Relaxed structures from a DFT study of Fe on Si's site in SiO2 (P3221)

They can include metastable forms and reference structures, such as a clean host or a free molecule. Learned potentials proposed many of the starting structures, and made any amorphous part.

A periodic cell (FeO108Si53, charge -1, atomic moments summing to 4.8 μB), relaxed in r2SCAN:
162
Lattice="7.3794 -4.2605 -10.8317 0 8.521 -10.8317 7.3794 4.2605 10.8317" pbc="T T T"
O 8.497 5.65 -17.468
O 5.737 3.609 -16.902
Si 6.272 2.22 -16.287
O 7.726 2.437 -15.633
O 7.699 6.139 -14.989
Si 11.106 6.278 -14.478
Si 8.719 1.971 -14.447
Si 6.22 6.307 -14.396
O 8.153 0.605 -13.798
O 5.704 4.911 -13.776
O 10.596 4.908 -13.802
O 8.744 3.113 -13.295
O 11.186 7.394 -13.298
O 6.238 7.422 -13.223
Si 9.669 4.266 -12.652
Si 7.212 0 -12.637
Si 4.765 4.272 -12.628
O 6.272 1.143 -11.992
O 3.807 5.388 -11.976
O 8.732 5.401 -11.99
O 8.152 -0.607 -11.477
O 5.701 3.649 -11.466
O 10.609 3.647 -11.487
O 3.214 7.873 -11.471
O 8.157 7.917 -11.466
O 13.084 7.87 -11.499
Si 6.218 2.265 -10.828
Si 3.726 6.503 -10.796
Si 8.671 6.526 -10.832
O 7.683 2.495 -10.198
O 5.199 6.745 -10.181
O 10.132 6.766 -10.19
O 5.217 1.784 -9.654
O 10.142 1.763 -9.677
O 7.669 6.022 -9.67
O 12.595 5.997 -9.704
O 7.725 -2.44 -9.642
O 2.737 5.972 -9.639
Si 6.272 -2.221 -8.988
Si 3.763 2.025 -9
Si 8.685 2.002 -9.03
Si 1.238 6.139 -9.036
Si 6.21 6.259 -9.021
Si 11.154 6.267 -9.041
O 3.259 9.053 -8.614
O 8.161 0.635 -8.362
O 5.695 4.879 -8.366
O 10.631 4.888 -8.391
O 8.177 9.14 -8.388
O 13.115 9.171 -8.374
O 8.75 3.134 -7.879
O 6.308 7.376 -7.861
O 11.25 7.393 -7.888
O 6.293 -1.095 -7.826
O 3.817 3.144 -7.836
O 1.117 7.131 -7.807
Si 7.207 0.069 -7.18
Si 4.734 4.311 -7.193
Si 9.698 4.263 -7.233
Fe 2.17 8.52 -7.221
Si 7.238 8.521 -7.221
Si 12.195 8.521 -7.221
O 11.197 1.117 -6.607
O 6.242 1.242 -6.622
O 8.772 5.409 -6.584
O 13.672 5.354 -6.618
O 3.811 5.473 -6.579
O 11.251 9.648 -6.554
O 6.308 9.666 -6.581
O 3.251 -0.629 -6.052
O 0.78 3.624 -6.081
O 10.632 3.626 -6.08
O 8.175 7.9 -6.053
O 5.66 3.703 -6.01
O 8.093 -0.42 -5.92
O 3.258 7.988 -5.827
Si 3.774 -2.007 -5.401
Si 8.618 -1.879 -5.407
Si 11.143 2.236 -5.443
Si 1.306 2.258 -5.412
Si 6.199 2.309 -5.409
Si 8.712 6.521 -5.413
Si 3.772 6.566 -5.367
O 10.117 -1.714 -4.803
O 2.763 2.496 -4.766
O 7.666 2.528 -4.769
O 12.597 2.476 -4.789
O 5.281 6.696 -4.783
O 10.179 6.758 -4.788
O 5.216 -1.736 -4.739
O 10.13 1.756 -4.277
O 12.638 6.002 -4.278
O 5.2 10.297 -4.26
O 10.132 10.276 -4.252
O 5.219 1.764 -4.243
O 2.818 5.95 -4.189
O 7.74 5.993 -4.235
Si 3.76 1.994 -3.595
Si 8.678 2.003 -3.622
Si 13.597 1.995 -3.615
Si 6.263 6.206 -3.617
Si 11.186 6.254 -3.627
Si 8.671 10.516 -3.611
O 3.231 0.612 -2.956
O 8.154 0.626 -2.968
O 13.081 0.61 -2.977
O 5.731 4.827 -2.977
O 10.652 4.878 -2.972
O 8.156 9.124 -2.976
O 8.781 3.118 -2.453
O 13.651 3.117 -2.451
O 11.242 7.374 -2.463
O 8.731 11.64 -2.453
O 3.835 3.106 -2.426
O 6.316 7.315 -2.443
Si 2.289 -0.006 -1.791
Si 7.22 0.029 -1.791
Si 12.145 -0.011 -1.815
Si 4.775 4.26 -1.805
Si 9.717 4.26 -1.806
Si 7.219 8.491 -1.82
O 6.317 1.205 -1.168
O 3.835 5.413 -1.186
O 8.783 5.404 -1.158
O 6.236 9.618 -1.22
O 1.365 1.148 -1.149
O 11.242 1.147 -1.148
O 10.651 3.642 -0.639
O 5.73 3.692 -0.633
O 8.152 7.894 -0.642
Si 1.339 2.288 0.004
Si 6.263 2.313 0.007
Si 11.185 2.267 0.016
Si 3.759 6.526 -0.016
Si 8.678 6.518 0.012
Si 6.219 10.734 -0.048
O 7.698 10.902 0.545
O 7.739 2.526 0.626
O 2.817 2.569 0.579
O 5.219 6.756 0.631
O 12.638 2.517 0.666
O 10.13 6.766 0.667
O 5.279 1.823 1.172
O 10.179 1.762 1.178
O 7.665 5.992 1.158
Si 3.771 1.954 1.756
Si 8.711 1.999 1.803
Si 6.199 6.21 1.797
O 8.093 8.94 2.308
O 5.66 4.816 2.398
O 10.632 4.894 2.468
O 3.81 3.048 2.968
O 8.771 3.112 2.972
O 6.24 7.278 3.011
Si 4.734 4.209 3.582
Si 9.698 4.257 3.621
Si 7.207 8.45 3.568
O 8.751 5.387 4.268
O 5.694 3.641 4.755
Si 6.21 2.262 5.41
O 7.67 2.499 6.059
O 7.683 6.026 6.588

A periodic cell (FeO108Si53, charge +1, atomic moments summing to 2.9 μB), relaxed in r2SCAN:
162
Lattice="7.3794 -4.2605 -10.8317 0 8.521 -10.8317 7.3794 4.2605 10.8317" pbc="T T T"
O 8.775 5.583 -17.408
O 5.715 3.633 -16.903
Si 6.223 2.241 -16.271
O 7.691 2.484 -15.639
O 7.699 6.072 -15.07
Si 8.667 1.994 -14.447
Si 6.216 6.271 -14.435
Si 11.168 6.271 -14.41
O 8.152 0.613 -13.804
O 5.724 4.867 -13.823
O 10.608 4.883 -13.817
O 8.743 3.123 -13.299
O 6.278 7.377 -13.263
O 11.226 7.368 -13.232
Si 4.779 4.25 -12.663
Si 7.211 -0.001 -12.637
Si 9.677 4.264 -12.644
O 6.28 1.147 -11.998
O 3.848 5.413 -12.043
O 8.747 5.415 -12.008
O 8.151 -0.616 -11.47
O 10.612 3.647 -11.482
O 5.702 3.653 -11.481
O 3.226 7.896 -11.457
O 8.164 7.916 -11.475
O 13.103 7.912 -11.452
Si 3.788 6.509 -10.864
Si 8.666 -1.996 -10.827
Si 6.219 2.27 -10.835
Si 11.136 2.263 -10.841
Si 8.692 6.532 -10.838
O 7.683 2.507 -10.204
O 5.231 6.763 -10.201
O 10.155 6.761 -10.203
O 5.22 1.781 -9.661
O 10.139 1.756 -9.674
O 2.794 5.942 -9.705
O 7.695 6.029 -9.668
O 12.611 6.014 -9.663
O 7.692 -2.487 -9.635
Si 1.319 6.094 -9.111
Si 6.223 -2.243 -9.003
Si 3.756 2.006 -9.023
Si 8.68 2.007 -9.037
Si 6.235 6.261 -9.034
Si 11.145 6.256 -9.029
O 3.263 9.042 -8.514
O 8.145 0.625 -8.393
O 5.704 4.876 -8.401
O 10.619 4.873 -8.393
O 8.157 9.137 -8.388
O 13.095 9.146 -8.371
O 3.813 3.139 -7.863
O 8.742 3.118 -7.868
O 1.396 7.196 -7.868
O 6.28 7.38 -7.867
O 11.212 7.377 -7.867
O 6.298 -1.137 -7.822
Si 7.2 0.053 -7.219
Si 4.761 4.279 -7.239
Si 9.684 4.258 -7.228
Fe 2.268 8.52 -7.222
Si 7.226 8.52 -7.221
Si 12.143 8.52 -7.221
O 11.193 1.12 -6.579
O 6.259 1.203 -6.601
O 8.748 5.404 -6.588
O 13.678 5.396 -6.621
O 3.825 5.47 -6.635
O 6.281 9.66 -6.575
O 11.212 9.663 -6.574
O 0.766 3.632 -6.051
O 10.62 3.635 -6.067
O 8.155 7.902 -6.054
O 3.24 -0.614 -6.05
O 8.15 -0.498 -6.014
O 5.66 3.688 -6.034
O 3.262 7.997 -5.928
Si 3.766 -1.997 -5.413
Si 1.3 2.252 -5.406
Si 6.204 2.299 -5.41
Si 11.135 2.253 -5.419
Si 3.784 6.491 -5.398
Si 8.691 6.519 -5.422
Si 8.699 -1.836 -5.332
O 5.231 -1.755 -4.779
O 2.759 2.503 -4.769
O 7.671 2.522 -4.778
O 12.599 2.479 -4.781
O 10.154 6.75 -4.789
O 5.234 6.752 -4.777
O 10.173 -1.685 -4.738
O 10.13 1.758 -4.256
O 2.755 6.014 -4.266
O 7.693 6.013 -4.251
O 12.612 5.998 -4.269
O 5.218 1.774 -4.243
O 5.232 10.278 -4.24
O 10.155 10.279 -4.24
Si 3.757 1.996 -3.602
Si 8.671 2.006 -3.616
Si 13.599 1.989 -3.608
Si 6.242 6.244 -3.601
Si 11.151 6.241 -3.624
Si 8.691 10.509 -3.605
O 3.233 0.612 -2.961
O 8.146 0.613 -2.987
O 13.082 0.606 -2.962
O 5.692 4.865 -2.978
O 10.617 4.864 -2.978
O 8.164 9.124 -2.967
O 11.226 7.363 -2.464
O 3.817 3.11 -2.432
O 8.744 3.111 -2.439
O 13.659 3.111 -2.444
O 6.29 7.365 -2.443
O 8.745 11.626 -2.436
Si 2.296 -0.005 -1.799
Si 7.224 0.004 -1.806
Si 12.159 0.009 -1.78
Si 4.756 4.259 -1.805
Si 9.682 4.26 -1.805
Si 7.223 8.515 -1.804
O 6.29 1.154 -1.167
O 3.818 5.409 -1.179
O 8.744 5.409 -1.171
O 6.278 9.664 -1.179
O 1.363 1.136 -1.144
O 11.227 1.157 -1.147
O 5.692 3.653 -0.632
O 10.617 3.654 -0.633
O 8.144 7.906 -0.623
Si 6.242 2.274 -0.009
Si 11.152 2.279 0.013
Si 8.67 6.513 0.006
Si 6.216 10.77 -0.007
O 7.693 2.505 0.64
O 5.218 6.745 0.632
O 10.128 6.763 0.646
O 7.699 10.968 0.627
O 2.755 2.504 0.655
O 12.613 2.521 0.658
O 5.234 1.768 1.168
O 10.155 1.768 1.178
O 7.67 5.996 1.168
Si 3.784 2.029 1.788
Si 8.691 1.999 1.811
Si 6.203 6.22 1.799
O 5.659 4.83 2.422
O 8.149 9.016 2.401
O 10.622 4.884 2.456
O 3.822 3.05 3.024
O 8.749 3.115 2.977
O 6.257 7.316 2.991
Si 4.76 4.24 3.628
Si 9.684 4.261 3.616
Si 7.199 8.465 3.607
O 8.742 5.401 4.257
O 5.703 3.643 4.789
Si 6.235 2.259 5.423
O 7.695 2.49 6.056
O 7.683 6.013 6.593

A periodic cell (FeO48Si23, charge +2, net moment 2 μB), relaxed in HSE06:
72
Lattice="-4.9196 -8.521 0 -9.8392 0 0 0 0 -10.8317" pbc="T T T"
O -12.032 -6.04 -10.177
O -7.075 -6.023 -10.204
O -9.538 -1.746 -10.181
O -4.602 -1.737 -10.201
O -9.529 -6.752 -9.681
O -4.619 -6.785 -9.657
O -7.04 -2.465 -9.65
O -2.144 -2.489 -9.654
Si -10.954 -6.407 -9.082
Si -8.527 -2.351 -9.122
Si -6.089 -6.537 -9.039
Si -3.608 -2.244 -9.035
O -11.463 -7.93 -8.396
O -6.6 -7.91 -8.38
O -4.14 -3.633 -8.41
O -9.041 -3.626 -8.331
O -6.017 -5.407 -7.882
O -3.572 -1.137 -7.86
O -10.922 -5.401 -7.848
O -8.473 -1.162 -7.822
Si -5.074 -4.268 -7.278
Si -7.545 -8.52 -7.222
Si -9.994 -4.253 -7.166
Fe -7.504 -0.003 -7.219
O -13.4 -7.373 -6.611
O -8.489 -7.38 -6.585
O -10.936 -3.112 -6.563
O -6.003 -3.12 -6.596
O -4.119 -4.897 -6.116
O -1.683 -0.611 -6.063
O -9.06 -4.886 -6.032
O -6.542 -0.587 -6.037
Si -8.527 -6.276 -5.409
Si -6.035 -2.113 -5.361
Si -1.171 -1.984 -5.405
Si -3.607 -6.172 -5.323
O -11.959 -6.057 -4.795
O -7.064 -6.031 -4.788
O -4.611 -1.771 -4.759
O -9.541 -1.736 -4.785
O -4.619 -6.771 -4.261
O -7.114 -2.484 -4.268
O -9.521 -6.784 -4.244
O -2.156 -2.5 -4.241
Si -10.962 -6.539 -3.585
Si -6.096 -6.533 -3.604
Si -8.576 -2.251 -3.598
Si -3.598 -2.267 -3.575
O -11.527 -7.916 -2.981
O -6.597 -7.919 -2.976
O -4.145 -3.657 -2.978
O -9.077 -3.641 -2.978
O -6.004 -5.41 -2.456
O -10.93 -5.409 -2.443
O -8.473 -1.146 -2.438
O -3.555 -1.149 -2.426
Si -12.459 -8.52 -1.806
Si -10 -4.255 -1.806
Si -5.08 -4.264 -1.804
Si -2.612 0.001 -1.806
O -13.393 -7.372 -1.176
O -8.475 -7.37 -1.187
O -10.924 -3.11 -1.154
O -6.01 -3.109 -1.171
O -9.069 -4.865 -0.631
O -4.159 -4.879 -0.63
O -6.611 -0.604 -0.629
O -1.679 -0.601 -0.634
Si -8.518 -6.255 -0.035
Si -3.656 -6.27 -0.013
Si -6.043 -1.98 -0.028
Si -1.176 -1.987 -0.006

A periodic cell (FeO48Si23, charge -1, net moment 5 μB), relaxed in HSE06:
72
Lattice="-4.9196 -8.521 0 -9.8392 0 0 0 0 -10.8317" pbc="T T T"
Si -13.419 -6.24 -10.822
Si -8.486 -6.246 -10.824
Si -6.117 -1.995 -10.786
O -11.939 -5.98 -10.255
O -9.53 -1.899 -10.265
O -7.039 -5.98 -10.165
O -4.654 -1.733 -10.164
O -9.489 -6.742 -9.681
O -2.194 -2.524 -9.731
O -4.58 -6.666 -9.633
O -7.109 -2.534 -9.64
Si -10.987 -6.603 -9.085
Si -6.031 -6.436 -8.98
Si -8.602 -2.383 -9.021
Si -3.618 -2.234 -9.037
O -11.507 -8.017 -8.623
O -9.109 -3.84 -8.51
O -6.531 -7.83 -8.351
O -4.131 -3.587 -8.343
O -10.951 -5.537 -7.854
O -3.469 -1.098 -7.912
O -6.002 -5.305 -7.828
O -8.712 -1.382 -7.807
Si -10.006 -4.371 -7.278
Si -7.446 -8.52 -7.221
Si -5.087 -4.15 -7.165
Fe -7.665 -0.001 -7.22
O -13.634 -7.141 -6.64
O -10.921 -3.213 -6.618
O -6.032 -2.984 -6.589
O -8.388 -7.42 -6.531
O -9.053 -4.932 -6.098
O -1.612 -0.69 -6.091
O -4.191 -4.683 -5.932
O -6.589 -0.505 -5.815
Si -10.949 -2.084 -5.465
Si -8.537 -6.286 -5.405
Si -3.684 -6.141 -5.424
Si -6.067 -1.92 -5.356
O -12.03 -5.993 -4.805
O -9.498 -1.857 -4.811
O -4.569 -1.781 -4.761
O -7.114 -5.995 -4.71
O -9.574 -6.787 -4.278
O -2.117 -2.541 -4.279
O -4.611 -6.625 -4.18
O -7.018 -2.543 -4.186
Si -11.037 -6.526 -3.658
Si -6.077 -6.461 -3.568
Si -8.498 -2.28 -3.62
Si -3.563 -2.275 -3.618
O -6.542 -7.873 -2.95
O -9.021 -3.65 -2.955
O -11.552 -7.872 -2.946
O -4.117 -3.622 -2.933
O -10.917 -5.403 -2.502
O -8.497 -1.121 -2.491
O -3.468 -1.14 -2.469
O -6.039 -5.356 -2.394
Si -9.983 -4.285 -1.832
Si -5.061 -4.234 -1.779
Si -7.565 0.001 -1.805
Si -2.552 0.001 -1.805
O -10.961 -3.162 -1.218
O -13.416 -7.395 -1.123
O -8.389 -7.38 -1.143
O -5.994 -3.112 -1.115
O -9.044 -4.9 -0.676
O -4.103 -4.869 -0.651
O -6.639 -0.649 -0.66
O -1.625 -0.646 -0.658
Si -10.997 -2.059 -0.043

A periodic cell (FeO48Si23, charge -2, net moment 4 μB), relaxed in HSE06:
72
Lattice="-4.9196 -8.521 0 -9.8392 0 0 0 0 -10.8317" pbc="T T T"
Si -13.404 -6.251 -10.799
Si -8.462 -6.231 -10.829
Si -6.143 -1.978 -10.736
O -9.512 -2.01 -10.358
O -11.919 -6.026 -10.245
O -7.015 -5.947 -10.173
O -4.658 -1.721 -10.16
O -2.204 -2.541 -9.763
O -9.448 -6.714 -9.682
O -4.576 -6.628 -9.607
O -7.13 -2.525 -9.6
Si -10.962 -6.698 -9.083
Si -6.026 -6.394 -8.958
Si -8.653 -2.379 -9.014
Si -3.614 -2.225 -9.045
O -11.39 -8.144 -8.705
O -9.127 -3.87 -8.524
O -6.536 -7.79 -8.35
O -4.128 -3.568 -8.334
O -10.941 -5.61 -7.852
O -8.903 -1.356 -7.876
O -3.432 -1.086 -7.935
O -6.028 -5.243 -7.827
Si -10.016 -4.419 -7.297
Fe -7.681 -0.003 -7.219
Si -2.496 0.001 -7.221
Si -5.097 -4.103 -7.146
O -13.824 -7.167 -6.57
O -10.946 -3.276 -6.618
O -6.021 -2.911 -6.589
O -8.349 -7.432 -6.508
O -9.049 -4.952 -6.108
O -1.618 -0.732 -6.093
O -4.208 -4.653 -5.92
O -6.468 -0.377 -5.733
Si -10.944 -2.127 -5.486
Si -8.532 -6.294 -5.397
Si -3.734 -6.145 -5.432
Si -6.041 -1.825 -5.358
O -12.05 -6.001 -4.847
O -9.494 -1.895 -4.838
O -4.527 -1.81 -4.76
O -7.123 -5.978 -4.678
O -9.577 -6.799 -4.282
O -2.093 -2.575 -4.271
O -6.998 -2.496 -4.196
O -4.593 -6.513 -4.086
Si -11.062 -6.543 -3.708
Si -8.484 -2.268 -3.644
Si -3.539 -2.291 -3.614
Si -6.077 -6.414 -3.53
O -8.996 -3.638 -2.962
O -11.573 -7.852 -2.928
O -6.518 -7.845 -2.933
O -4.116 -3.606 -2.887
O -10.913 -5.401 -2.565
O -8.526 -1.103 -2.517
O -3.435 -1.132 -2.485
O -6.078 -5.317 -2.345
Si -9.984 -4.297 -1.874
Si -12.51 -8.52 -1.806
Si -2.525 0.001 -1.805
Si -5.061 -4.223 -1.737
O -11.001 -3.202 -1.266
O -13.444 -7.412 -1.097
O -8.356 -7.389 -1.127
O -5.99 -3.114 -1.052
O -9.043 -4.917 -0.723
O -6.661 -0.668 -0.679
O -1.6 -0.675 -0.676
O -4.079 -4.879 -0.643
Si -10.998 -2.106 -0.08

A periodic cell (FeO48Si23, charge -4, net moment 4 μB), relaxed in HSE06:
72
Lattice="-4.9196 -8.521 0 -9.8392 0 0 0 0 -10.8317" pbc="T T T"
Si -13.357 -6.247 -10.772
Si -10.958 -1.997 -10.78
Si -8.632 -6.33 -10.714
Si -6.304 -1.911 -10.584
O -7.134 -6.107 -10.153
O -9.542 -1.738 -10.165
O -11.947 -5.994 -10.089
O -4.755 -1.743 -9.987
O -7.203 -3.158 -9.92
O -4.645 -6.69 -9.704
O -2.235 -2.449 -9.704
O -9.586 -6.8 -9.538
O -7.236 -0.945 -9.518
Si -6.062 -6.458 -9.004
Si -8.359 -2.263 -9.049
Si -3.647 -2.215 -8.966
Si -11.111 -6.717 -8.772
O -9.21 -3.757 -8.675
O -6.51 -7.848 -8.318
O -4.045 -3.605 -8.25
O -6.009 -5.298 -7.883
O -3.45 -1.09 -7.813
O -10.934 -5.422 -7.74
Fe -12.352 -8.496 -7.612
O -8.555 -1.654 -7.578
Si -9.949 -4.219 -7.364
Si -7.432 -8.484 -7.169
Si -5.101 -4.167 -7.163
O -13.645 -7.237 -6.675
O -10.9 -3.129 -6.6
O -6.01 -2.975 -6.611
O -8.322 -7.318 -6.515
O -8.926 -4.772 -6.183
O -1.624 -0.614 -5.998
O -4.311 -4.77 -5.903
O -6.425 -0.405 -5.904
Si -3.74 -6.249 -5.489
Si -8.507 -6.127 -5.45
Si -10.928 -2.031 -5.445
Si -6.065 -1.835 -5.434
O -12.119 -5.926 -4.829
O -4.568 -1.835 -4.761
O -7.119 -5.886 -4.66
O -9.532 -1.816 -4.706
O -9.598 -6.59 -4.36
O -7.028 -2.467 -4.251
O -2.112 -2.53 -4.284
O -4.662 -6.705 -4.196
Si -11.067 -6.39 -3.728
Si -3.561 -2.292 -3.621
Si -8.459 -2.212 -3.587
Si -6.078 -6.398 -3.531
O -11.518 -7.738 -3.004
O -6.646 -7.758 -2.875
O -4.03 -3.645 -2.902
O -8.933 -3.566 -2.836
O -10.94 -5.233 -2.6
O -3.455 -1.128 -2.503
O -8.448 -1.01 -2.518
O -5.963 -5.296 -2.368
Si -12.349 -8.475 -1.829
Si -7.535 -8.508 -1.756
Si -9.97 -4.237 -1.792
Si -5.003 -4.159 -1.699
O -13.283 -7.381 -1.093
O -10.909 -3.117 -1.127
O -5.836 -3.001 -1.07
O -8.529 -7.475 -1.044
O -6.375 -0.694 -0.93
O -9.139 -5.026 -0.681
O -1.644 -0.63 -0.654
O -4.025 -4.88 -0.631

A periodic cell (FeO48Si23, charge -3, net moment 3 μB), relaxed in HSE06:
72
Lattice="-4.9196 -8.521 0 -9.8392 0 0 0 0 -10.8317" pbc="T T T"
Si -13.447 -6.262 -10.789
Si -10.942 -1.945 -10.77
Si -8.697 -6.37 -10.715
Si -6.278 -1.886 -10.58
O -7.244 -6.108 -10.075
O -9.545 -1.643 -10.105
O -12.06 -6.073 -10.023
O -4.747 -1.722 -9.983
O -7.266 -3.038 -9.926
O -4.74 -6.739 -9.753
O -2.221 -2.437 -9.71
O -9.69 -6.919 -9.58
O -7.168 -0.854 -9.364
Si -6.123 -6.491 -8.99
Si -8.402 -2.208 -8.996
Si -3.636 -2.227 -8.971
Si -11.145 -6.716 -8.794
O -9.207 -3.697 -8.599
O -6.533 -7.882 -8.292
O -4.052 -3.636 -8.305
O -6.005 -5.332 -7.88
O -10.903 -5.481 -7.752
O -3.463 -1.132 -7.789
Fe -12.338 -8.492 -7.719
O -8.565 -1.542 -7.537
Si -9.956 -4.247 -7.324
Si -5.079 -4.197 -7.188
Si -7.454 -8.52 -7.142
O -13.434 -7.236 -6.747
O -10.926 -3.17 -6.586
O -5.993 -3.017 -6.623
O -8.348 -7.35 -6.499
O -8.941 -4.807 -6.162
O -6.349 -0.419 -6.088
O -4.247 -4.812 -5.962
O -1.623 -0.641 -5.985
Si -3.654 -6.268 -5.525
Si -6.04 -1.825 -5.498
Si -8.493 -6.157 -5.427
Si -10.945 -2.064 -5.43
O -12.065 -5.933 -4.818
O -4.566 -1.81 -4.78
O -7.081 -5.899 -4.692
O -9.542 -1.867 -4.704
O -4.636 -6.747 -4.285
O -9.557 -6.602 -4.304
O -2.127 -2.553 -4.274
O -7.023 -2.397 -4.302
Si -11.031 -6.38 -3.691
Si -6.031 -6.408 -3.569
Si -3.571 -2.271 -3.626
Si -8.446 -2.222 -3.597
O -11.499 -7.735 -2.98
O -6.608 -7.752 -2.886
O -4.042 -3.614 -2.893
O -8.868 -3.581 -2.81
O -10.925 -5.207 -2.58
O -3.451 -1.102 -2.516
O -8.451 -1.011 -2.534
O -5.919 -5.3 -2.405
Si -12.382 -8.463 -1.84
Si -7.518 -8.488 -1.778
Si -9.943 -4.214 -1.775
Si -5.01 -4.141 -1.702
O -8.533 -7.461 -1.074
O -13.326 -7.358 -1.135
O -10.842 -3.058 -1.117
O -5.845 -2.985 -1.052
O -6.464 -0.659 -0.854
O -9.203 -5.032 -0.614
O -4.048 -4.86 -0.609
O -1.645 -0.59 -0.646

A periodic cell (FeO48Si23, charge +2, net moment 2 μB), relaxed in DD-RSH-CAM:
72
Lattice="-4.9196 -8.521 0 -9.8392 0 0 0 0 -10.8317" pbc="T T T"
Si -3.63 -6.275 -10.82
O -9.596 -1.905 -10.266
O -12.03 -5.973 -10.206
O -7.072 -6.012 -10.159
O -4.684 -1.72 -10.143
O -9.538 -6.657 -9.75
O -7.109 -2.511 -9.736
O -2.223 -2.478 -9.737
O -4.608 -6.762 -9.642
Si -8.593 -2.503 -9.231
Si -10.971 -6.444 -9.124
Si -3.628 -2.192 -9.051
Si -6.059 -6.484 -9.024
O -11.462 -7.841 -8.499
O -9.003 -3.736 -8.361
O -4.132 -3.535 -8.358
O -6.545 -7.823 -8.313
O -8.715 -1.303 -8
O -10.921 -5.4 -7.913
O -5.925 -5.353 -7.894
O -3.499 -1.072 -7.927
Fe -12.476 -8.495 -7.284
Si -5.041 -4.208 -7.263
Si -9.974 -4.334 -7.213
Si -2.557 -0.001 -7.225
O -10.835 -3.174 -6.555
O -5.984 -3.111 -6.551
O -8.412 -7.462 -6.5
O -13.636 -7.25 -6.438
O -9.049 -4.984 -6.104
O -4.098 -4.782 -6.083
O -1.629 -0.706 -6.134
O -6.538 -0.68 -5.833
Si -8.553 -6.321 -5.402
Si -10.971 -2.044 -5.436
Si -5.986 -2.198 -5.265
Si -3.682 -6.028 -5.23
O -9.525 -1.748 -4.806
O -12.039 -6.02 -4.724
O -7.155 -6.022 -4.701
O -4.576 -1.901 -4.679
O -9.619 -6.8 -4.318
O -7.14 -2.489 -4.256
O -2.117 -2.517 -4.273
O -4.691 -6.622 -4.2
Si -10.997 -6.523 -3.588
Si -8.588 -2.221 -3.597
Si -6.155 -6.453 -3.544
Si -3.511 -2.305 -3.539
O -9.099 -3.571 -2.959
O -11.557 -7.861 -2.946
O -6.574 -7.843 -2.92
O -4.046 -3.661 -2.893
O -10.856 -5.413 -2.47
O -6.03 -5.306 -2.456
O -8.466 -1.085 -2.501
O -3.458 -1.137 -2.466
Si -12.465 -8.508 -1.801
Si -7.489 -8.512 -1.798
Si -9.971 -4.267 -1.818
Si -5.042 -4.254 -1.779
O -10.959 -3.194 -1.174
O -5.925 -3.086 -1.164
O -13.373 -7.407 -1.105
O -8.395 -7.383 -1.139
O -8.991 -4.87 -0.705
O -6.629 -0.654 -0.682
O -1.647 -0.663 -0.685
O -4.188 -4.938 -0.633
Si -1.228 -2.059 -0.069
Si -8.485 -6.234 -0.036
Si -6.069 -1.986 -0.032

A periodic cell (FeO48Si23, net moment 4 μB), relaxed in DD-RSH-CAM:
72
Lattice="-4.9196 -8.521 0 -9.8392 0 0 0 0 -10.8317" pbc="T T T"
Si -13.454 -6.268 -10.823
O -12.003 -5.977 -10.239
O -9.639 -1.889 -10.17
O -7.07 -6.002 -10.124
O -4.734 -1.743 -10.108
O -9.535 -6.683 -9.765
O -7.158 -2.551 -9.754
O -2.281 -2.511 -9.777
O -4.615 -6.689 -9.653
Si -8.603 -2.483 -9.152
Si -10.99 -6.547 -9.138
Si -6.032 -6.417 -8.977
Si -3.651 -2.193 -9.031
O -11.477 -7.945 -8.621
O -9.029 -3.781 -8.386
O -6.509 -7.761 -8.272
O -4.117 -3.5 -8.264
O -3.444 -1.018 -7.988
O -10.907 -5.487 -7.926
O -5.946 -5.262 -7.882
O -8.675 -1.326 -7.93
Si -7.43 -8.517 -7.216
Fe -12.43 -8.396 -7.165
Si -9.983 -4.399 -7.238
Si -5.076 -4.138 -7.16
O -13.529 -7.108 -6.601
O -10.846 -3.244 -6.573
O -6.045 -3.023 -6.559
O -8.363 -7.497 -6.442
O -1.591 -0.766 -6.17
O -9.046 -5.027 -6.128
O -4.211 -4.698 -5.944
O -6.6 -0.611 -5.815
Si -10.954 -2.102 -5.458
Si -8.563 -6.341 -5.373
Si -3.701 -6.111 -5.391
Si -6.079 -2.001 -5.318
O -9.517 -1.852 -4.81
O -12.095 -5.963 -4.71
O -4.617 -1.861 -4.706
O -7.192 -6.02 -4.643
O -9.658 -6.786 -4.312
O -4.688 -6.641 -4.255
O -2.144 -2.524 -4.316
O -7.078 -2.563 -4.197
Si -11.063 -6.5 -3.622
Si -6.097 -6.444 -3.569
Si -8.529 -2.261 -3.62
Si -3.553 -2.275 -3.608
O -11.577 -7.826 -2.913
O -6.517 -7.822 -2.898
O -9.075 -3.587 -2.939
O -4.027 -3.6 -2.866
O -10.866 -5.403 -2.483
O -5.984 -5.304 -2.465
O -8.48 -1.092 -2.531
O -3.426 -1.101 -2.53
Si -12.492 -8.517 -1.813
Si -7.449 -8.519 -1.819
Si -9.951 -4.294 -1.822
Si -5.017 -4.237 -1.794
O -13.402 -7.433 -1.083
O -8.345 -7.415 -1.111
O -10.91 -3.228 -1.129
O -5.926 -3.112 -1.136
O -8.964 -4.918 -0.732
O -4.145 -4.93 -0.663
O -6.657 -0.69 -0.704
O -1.625 -0.707 -0.713
Si -8.465 -6.258 -0.02
Si -1.225 -2.084 -0.047
Si -6.109 -2.006 -0.015
